AlGa3Se8 (P1)

AlGa3Se8 was modelled from GaSe2 (P-1) by replacing 25% of the Ga by Al in an ordered pattern.

Method
r2SCAN+D3(BJ): meta-GGA DFT (our DFT code), gave the structure
HSE06+D3(BJ): hybrid DFT (our DFT code), relaxed for itself
rVV10: plane-wave DFT (our DFT code), relaxed for itself

Computing times, on virtual CPUs of a shared AMD EPYC server
Method | k-points | One run
r2SCAN+D3(BJ) (our DFT code) | 4×4×3 | 2.5 min on 1 CPU
rVV10 (our DFT code) | 4×4×3 | 98 s on 1 CPU
r2SCAN+D4 (VASP) | 4×4×3 | not given
HSE06+D3(BJ) (our DFT code) | 3×3×2 | 82 s on 2 CPUs
One run is the wall time to compute the 12-atom cell from scratch, at fixed geometry with those k-points, plus any analysis of its bands, orbitals and charges, which differs between methods. Semilocal runs correct the energies, forces and stresses of HSE06+D3(BJ) (our DFT code) for a coarse k-mesh, and a single run's time leaves them out.

HSE06+D3(BJ) (our DFT code): In tests on layered crystals, this functional made a layer's own lattice about 1% too small, and put the layers about 3% too close. The HSE06+D3(BJ) k-mesh is coarse, which can put its gap about 0.05 eV off.

Structure
The crystal is triclinic (P1). Its primitive cell in extended XYZ format, in Å:
12
Lattice="2.9733 5.4576 0.0742 4.7072 -5.0626 -0.0745 -2.9624 1.5107 -7.5654" pbc="T T T"
Al 1.833 -1.471 -5.064
Ga 0.958 3.835 -5.015
Ga 3.757 -1.916 -2.549
Ga 2.886 3.351 -2.493
Se 1.681 -0.03 -6.88
Se 0.819 5.253 -6.853
Se 3.903 -3.34 -0.714
Se 3.041 1.929 -0.661
Se 1.752 -0.481 -2.823
Se 5.587 -0.281 -2.807
Se -0.874 2.193 -4.764
Se 2.965 2.393 -4.772

Al has 4 Se at 2.32 to 2.45 Å; Ga has 4 Se at 2.32 to 2.48 Å.

Properties
Property | r2SCAN+D3(BJ) | HSE06+D3(BJ) | rVV10
Band gap (eV) | 0.89 | 1.49 | 0.34
Formation energy (eV/atom) | −0.554 | −0.548 | −0.429
Volume per atom (Å³) | 25.77 | 24.23 | 26.43
Bulk modulus (GPa) | n/a | 27 | 23
Harmonic-mean electron mass (m_e) | 0.341 | 0.311 | 0.280
Harmonic-mean hole mass (m_e) | 2.17 | 1.09 | 1.06

In r2SCAN+D3(BJ) the gap is nearly direct in this ordered cell; the valence edge is mainly Se p; the conduction edge is mainly Ga s and Se p.

Stability
At 0 K, r2SCAN+D3(BJ) finds no imaginary vibration at the zone centre.